Cubic Ca3Cu4Ga4 from first principles

The starting structure is a calculated one from the Alexandria database (agm002140981).

How was it computed?
Our DFT code relaxed the cell in r2SCAN, with our DFT code's soft PAW datasets, plane waves to 500 eV, Gaussian smearing of 0.1 eV. That geometry also served for the hybrid HSE06 (our DFT code). A copy was also relaxed with PBEsol (our DFT code) and the machine-learned potential MACE-MPA-0.

Computing times, on virtual CPUs of a shared AMD EPYC server
Method | k-points | One run
r2SCAN (our DFT code) | 6×6×6 | 48 s on 1 CPU
r2SCAN (GPAW) | 6×6×6 | not given
PBEsol (our DFT code) | 6×6×6 | 69 s on 1 CPU
r2SCAN+D4 (our DFT code) | 6×6×6 | 33 s on 1 CPU
HSE06 (our DFT code) | 6×6×6 | 1.9 min on 8 CPUs
HISS (our DFT code) | 6×6×6 | 75 s on 8 CPUs
MACE-MPA-0 | n/a | under 1 s on 1 CPU
One run is the wall time to compute the 11-atom cell from scratch, at fixed geometry with those k-points, plus any analysis of its bands, orbitals and charges, which differs between methods.

HSE06 tends to make a metal's bands too wide and its moments too large, so a GGA is often nearer to measurement. The density of states is a broadened average over interpolated bands, and can be 20% or more from the value at the Fermi level itself.

Where are the atoms?
data_Ca3Cu4Ga4
_symmetry_space_group_name_H-M 'I-43m'
_symmetry_Int_Tables_number 217
_cell_length_a 7.473
_cell_length_b 7.473
_cell_length_c 7.473
_cell_angle_alpha 90
_cell_angle_beta 90
_cell_angle_gamma 90
loop_
_atom_site_label
_atom_site_fract_x
_atom_site_fract_y
_atom_site_fract_z
Ca1 0 0 0.5
Cu1 0.1225 0.1225 0.8775
Ga1 0.1977 0.1977 0.1977

What does the calculation predict?
Property | r2SCAN | HSE06 | PBEsol | MACE-MPA-0
Formation energy (eV/atom) | −0.356 | n/a | −0.333 | −0.324
Volume per atom (Å³) | 18.97 | n/a | 18.64 | 19.59
Bulk modulus (GPa) | n/a | n/a | 73 | 60
Density of states within 0.4 eV of E_F (states/eV per atom) | 0.42 | 0.36 | 0.45 | n/a
Shear modulus (GPa) | n/a | n/a | 30 | 25
Debye temperature from elasticity (K) | n/a | n/a | 301 | 274
Highest phonon at Γ (cm⁻¹) | n/a | n/a | 291 | 274

It has no band gap in r2SCAN. It has none in HSE06 or HISS either.

What is known of its stability?
At 0 K, PBEsol finds no imaginary vibration at the zone centre.